Relaxed structures: Mg3Au

Films of Mg3Au with (0001) faces were cut to different thicknesses. Each has the bulk's composition, and bare surfaces. The in-plane lattice was held at the bulk's, and all atoms relaxed.

Mg3Au (P-3c1), relaxed in PBE (VASP):
{"group": "P-3c1", "cell": {"a": 8.109, "c": 8.573}, "sites": [["Au", "6f", 0, 0.34, 0.75], ["Mg", "2a", 0, 0, 0.25], ["Mg", "4d", "1/3", "2/3", 0.1838], ["Mg", "12g", 0.055, 0.367, 0.4218]]}

The (0001) surface of Mg3Au (P-3c1), 4.3 Å film, relaxed in PBE (VASP):
12
Lattice="8.1093 0 0 -4.0547 7.0229 0 0 0 15.9454" pbc="T T F"
Mg 2.957 0.668 6.599
Mg 6.052 2.227 6.599
Mg 3.155 4.128 6.599
Mg 0 4.682 6.951
Mg 0 0 7.973
Au 5.302 0 7.973
Au 1.404 2.432 7.973
Au -2.651 4.591 7.973
Mg 4.055 2.341 8.995
Mg -0.9 2.895 9.346
Mg 1.998 4.796 9.346
Mg -1.097 6.355 9.346

The (0001) surface of Mg3Au (P-3c1), 8.6 Å film, relaxed in PBE (VASP):
24
Lattice="8.1093 0 0 -4.0547 7.0229 0 0 0 20.2319" pbc="T T F"
Mg 3.12 0.751 6.564
Mg 5.899 2.326 6.564
Mg 3.145 3.945 6.564
Mg 0 0 7.549
Mg 0 4.682 7.5
Au 5.361 0.075 8.098
Au 1.439 2.343 8.098
Au 5.364 4.605 8.098
Mg 4.055 2.341 9.101
Mg -1.078 2.378 9.333
Mg 2.535 4.901 9.333
Mg -1.457 6.768 9.333
Mg 5.511 0.255 10.899
Mg 1.52 2.122 10.899
Mg 5.133 4.645 10.899
Mg 0 4.682 11.131
Au -1.309 2.418 12.134
Au 2.615 4.68 12.134
Au -1.306 6.948 12.134
Mg 0 0 12.683
Mg 4.055 2.341 12.732
Mg 0.909 3.078 13.668
Mg -1.844 4.697 13.668
Mg 0.935 6.271 13.668

The (0001) surface of Mg3Au (P-3c1), 12.9 Å film, relaxed in PBE (VASP):
36
Lattice="8.1093 0 0 -4.0547 7.0229 0 0 0 24.5185" pbc="T T F"
Mg 2.983 0.654 6.583
Mg 6.051 2.257 6.583
Mg 3.129 4.112 6.583
Mg 0 4.682 7.189
Mg 0 0 7.836
Au 5.322 0.003 7.982
Au 1.396 2.412 7.982
Au 5.446 4.608 7.982
Mg 4.055 2.341 8.874
Mg -1.004 2.66 9.426
Mg 2.253 4.823 9.426
Mg -1.249 6.563 9.426
Mg 5.426 0.328 10.788
Mg 1.626 2.16 10.788
Mg 5.112 4.535 10.788
Mg 0 4.682 11.816
Mg 0 0 12.259
Au 2.737 0 12.259
Au -1.369 2.37 12.259
Au 2.686 4.653 12.259
Mg 4.055 2.341 12.703
Mg 1.058 2.488 13.731
Mg -2.429 4.863 13.731
Mg 1.371 6.695 13.731
Mg 2.805 0.46 15.092
Mg 6.308 2.199 15.092
Mg 3.051 4.363 15.092
Mg 0 4.682 15.645
Au 1.391 2.415 16.536
Au -2.659 4.611 16.536
Au 1.268 7.02 16.536
Mg 0 0 16.683
Mg 4.055 2.341 17.33
Mg -0.925 2.911 17.935
Mg 1.997 4.766 17.935
Mg -1.071 6.369 17.935
